Relaxed structures: MgPb7Se8

One point defect at a time was put into MgPb7Se8: Se vacancy (site 2 of 4); Pb-on-Se antisite (site 3 of 4); Cu interstitial. The perfect cell has 32 atoms. Its lattice was held, and the atoms relaxed.

MgPb7Se8 (P-1), relaxed in r2SCAN:
{"group": "P-1", "cell": {"a": 4.305, "b": 7.509, "c": 14.281, "alpha": 94.69, "beta": 98.67, "gamma": 90.0}, "sites": [["Mg", "1c", 0, 0.5, 0], ["Pb", "1d", 0.5, 0, 0], ["Pb", "2i", 0.1221, 0.8691, 0.2445], ["Pb", "2i", 0.2503, 0.2475, 0.5007], ["Pb", "2i", 0.3788, 0.6223, 0.7572], ["Se", "2i", 0.0576, 0.211, 0.1152], ["Se", "2i", 0.1871, 0.5714, 0.3742], ["Se", "2i", 0.3153, 0.9468, 0.6307], ["Se", "2i", 0.4448, 0.3342, 0.8903]]}

MgPb7Se8 (P-1), relaxed in PBEsol:
{"group": "P-1", "cell": {"a": 4.26, "b": 7.411, "c": 14.116, "alpha": 85.2, "beta": 81.32, "gamma": 90.0}, "sites": [["Mg", "1c", 0, 0.5, 0], ["Pb", "1d", 0.5, 0, 0], ["Pb", "2i", 0.1214, 0.8704, 0.7576], ["Pb", "2i", 0.2494, 0.2477, 0.5011], ["Pb", "2i", 0.3771, 0.6226, 0.2453], ["Se", "2i", 0.0583, 0.2078, 0.8834], ["Se", "2i", 0.1873, 0.5699, 0.6254], ["Se", "2i", 0.3156, 0.9456, 0.3691], ["Se", "2i", 0.4456, 0.3339, 0.1096]]}

A neutral Se vacancy (site 2 of 4) in MgPb7Se8 (P-1), 32-atom cell, relaxed in r2SCAN:
31
Lattice="0 8.6098 0 0.6386 4.3049 -7.4816 -14.118 -2.1525 -0.0343" pbc="T T T"
Pb -13.476 4.306 -7.488
Pb 0.597 10.76 -7.466
Se -8.287 4.302 -7.107
Se -8.251 8.611 -7.097
Pb -3.061 4.569 -6.547
Pb -3.051 8.362 -6.538
Se -12.012 2.145 -5.901
Se -11.99 6.464 -5.932
Pb -6.272 6.456 -5.842
Pb -6.585 10.764 -5.637
Se -1.193 6.465 -5.027
Se -1.089 10.751 -4.902
Pb -10.315 4.289 -4.661
Pb -10.281 8.624 -4.671
Se -4.894 4.332 -4.314
Se -4.907 8.583 -4.318
Mg 0.304 4.241 -3.732
Mg 0.304 8.661 -3.732
Se -8.579 2.159 -3.232
Se -8.508 6.453 -3.194
Pb -3.094 2.151 -2.889
Pb -3.199 6.46 -2.767
Se -12.286 -0.003 -2.486
Se -12.387 4.305 -2.535
Pb -6.941 4.362 -1.829
Pb -6.957 8.552 -1.829
Se -1.486 4.294 -1.596
Se -1.482 8.619 -1.59
Pb -10.585 2.152 -0.992
Pb -10.555 6.452 -1.007
Se -5.221 6.467 -0.424

A neutral Se vacancy (site 2 of 4) in MgPb7Se8 (P-1), 32-atom cell, relaxed in PBEsol:
31
Lattice="0 8.5195 0 0.6382 4.2598 -7.3834 -13.954 -2.1299 -0.0207" pbc="T T T"
Pb -13.31 4.256 -7.389
Pb 0.602 10.655 -7.353
Se -8.185 4.265 -6.997
Se -8.165 8.513 -6.993
Pb -2.948 4.411 -6.473
Pb -2.932 8.385 -6.464
Se -11.841 2.12 -5.856
Se -11.811 6.397 -5.854
Pb -6.33 6.384 -5.735
Pb -6.519 2.132 -5.557
Se -1.131 6.394 -4.931
Se -1.159 10.633 -4.882
Pb -10.132 4.261 -4.593
Pb -10.111 8.518 -4.602
Se -4.851 4.273 -4.23
Se -4.864 8.504 -4.238
Mg 0.294 4.229 -3.705
Mg 0.287 8.55 -3.692
Se -8.435 2.134 -3.169
Se -8.368 6.385 -3.197
Pb -3.181 2.129 -2.769
Pb -3.188 6.39 -2.771
Se -12.18 -0.003 -2.469
Se -12.225 4.263 -2.476
Pb -6.796 0.011 -1.794
Pb -6.788 4.251 -1.797
Se -1.514 4.248 -1.54
Se -1.503 8.529 -1.524
Pb -10.502 2.136 -0.966
Pb -10.448 6.383 -1.01
Se -5.113 6.395 -0.394

A neutral Pb-on-Se antisite (site 3 of 4) in MgPb7Se8 (P-1), 32-atom cell, spin-polarized, relaxed in r2SCAN:
32
Lattice="0 8.6098 0 0.6386 4.3049 -7.4816 -14.118 -2.1525 -0.0343" pbc="T T T"
Se -8.274 4.295 -7.092
Se -8.293 8.579 -7.09
Pb -3.001 4.277 -6.585
Pb -2.755 8.734 -6.48
Se -11.963 2.169 -5.965
Se -12.022 6.451 -5.935
Pb -6.564 10.727 -5.654
Pb -6.604 6.488 -5.623
Se -1.119 6.503 -4.98
Pb -1.034 10.92 -4.895
Pb -10.244 4.3 -4.732
Pb -10.325 8.594 -4.692
Se -4.939 4.295 -4.297
Se -4.93 8.607 -4.283
Mg -13.709 2.411 -3.721
Mg -13.681 6.201 -3.693
Se -8.59 6.441 -3.257
Se -8.589 2.139 -3.24
Pb -3.195 6.443 -2.862
Pb -3.384 2.144 -2.774
Se -12.33 -0.067 -2.499
Se -12.265 4.273 -2.485
Pb -6.965 4.295 -1.881
Pb -6.878 8.61 -1.896
Se -1.516 4.312 -1.567
Se -1.496 8.614 -1.642
Pb -10.539 2.09 -0.974
Pb -10.569 6.532 -0.964
Se -5.262 2.113 -0.456
Se -5.212 6.451 -0.436
Pb -0.049 6.436 -0.112
Pb -0.014 2.127 -0.008

A neutral Pb-on-Se antisite (site 3 of 4) in MgPb7Se8 (P-1), 32-atom cell, spin-polarized, relaxed in PBEsol (doubtful):
32
Lattice="0 8.5195 0 0.6382 4.2598 -7.3834 -13.954 -2.1299 -0.0207" pbc="T T T"
Se -8.152 4.259 -6.973
Se -8.2 8.515 -6.993
Pb -2.808 4.174 -6.444
Pb -2.75 8.622 -6.441
Se -11.857 2.12 -5.885
Se -11.85 6.384 -5.903
Pb -6.535 6.426 -5.552
Pb -6.508 10.621 -5.572
Se -1.124 6.395 -4.938
Pb -10.118 4.26 -4.657
Pb -0.93 10.683 -4.745
Pb -10.16 8.51 -4.626
Se -4.888 4.27 -4.241
Se -4.867 8.515 -4.228
Mg -13.533 6.128 -3.658
Mg -13.541 2.4 -3.636
Se -8.491 2.12 -3.218
Se -8.487 6.381 -3.204
Pb -3.381 2.154 -2.759
Pb -3.207 6.384 -2.816
Se -12.193 -0.014 -2.465
Se -12.109 4.261 -2.404
Pb -6.788 0.014 -1.864
Pb -6.828 4.241 -1.844
Se -1.532 4.246 -1.559
Se -1.524 8.537 -1.596
Pb -10.45 2.05 -0.935
Pb -10.457 6.471 -0.923
Se -5.16 6.383 -0.452
Se -5.149 2.118 -0.424
Pb -0.095 6.387 -0.116
Pb -0.018 2.113 -0.014

A neutral Cu interstitial in MgPb7Se8 (P-1), 32-atom cell, relaxed in r2SCAN:
33
Lattice="0 8.6098 0 0.6386 4.3049 -7.4816 -14.118 -2.1525 -0.0343" pbc="T T T"
Se -8.352 8.558 -7.178
Se -8.188 4.255 -7.09
Pb -2.849 4.251 -6.508
Pb -2.864 8.568 -6.483
Se -12.034 2.056 -5.902
Se -12.034 6.455 -5.918
Pb -6.583 6.427 -5.635
Pb -6.583 10.69 -5.632
Se -1.139 10.708 -5.006
Pb -10.336 4.255 -4.908
Se -1.065 6.415 -4.943
Pb -10.258 8.557 -4.678
Se -4.912 4.258 -4.317
Se -4.86 8.559 -4.285
Mg 0.303 4.241 -3.742
Mg 0.3 8.576 -3.747
Se -8.601 2.174 -3.18
Se -8.608 6.335 -3.176
Pb -3.183 2.098 -2.844
Pb -3.179 6.41 -2.839
Se -12.391 -0.059 -2.583
Se -12.224 4.261 -2.488
Cu -9.656 4.253 -2.15
Pb -6.878 8.563 -1.871
Pb -6.667 4.252 -1.85
Se -1.448 4.251 -1.603
Se -1.482 8.564 -1.596
Pb -10.715 1.92 -0.896
Pb -10.721 6.585 -0.896
Se -5.174 2.071 -0.395
Se -5.144 6.438 -0.381
Pb -0.049 2.107 -0.007
Pb -0.011 6.404 -0.027

A neutral Cu interstitial in MgPb7Se8 (P-1), 32-atom cell, relaxed in PBEsol:
33
Lattice="0 8.5195 0 0.6382 4.2598 -7.3834 -13.954 -2.1299 -0.0207" pbc="T T T"
Se -8.242 8.47 -7.063
Se -8.087 4.211 -6.994
Pb -2.77 4.207 -6.422
Pb -2.795 8.477 -6.411
Se -11.88 2.034 -5.833
Se -11.879 6.387 -5.842
Pb -6.514 6.361 -5.557
Pb -6.519 10.578 -5.552
Se -1.06 6.346 -4.881
Se -1.109 10.594 -4.937
Pb -10.181 4.211 -4.843
Pb -10.11 8.467 -4.605
Se -4.85 4.213 -4.253
Se -4.819 8.469 -4.219
Mg 0.303 4.211 -3.681
Mg 0.303 8.471 -3.685
Se -8.493 2.149 -3.142
Se -8.494 6.269 -3.14
Pb -3.174 2.078 -2.806
Pb -3.18 6.341 -2.794
Se -12.251 -0.054 -2.534
Se -12.082 4.215 -2.448
Cu -9.535 4.21 -2.108
Pb -6.768 8.473 -1.851
Pb -6.579 4.207 -1.818
Se -1.471 4.206 -1.553
Se -1.486 8.473 -1.553
Pb -10.61 1.899 -0.869
Pb -10.613 6.518 -0.868
Se -5.099 2.044 -0.388
Se -5.083 6.375 -0.376
Pb -0.045 2.083 -0.001
Pb -0.015 6.339 -0.029
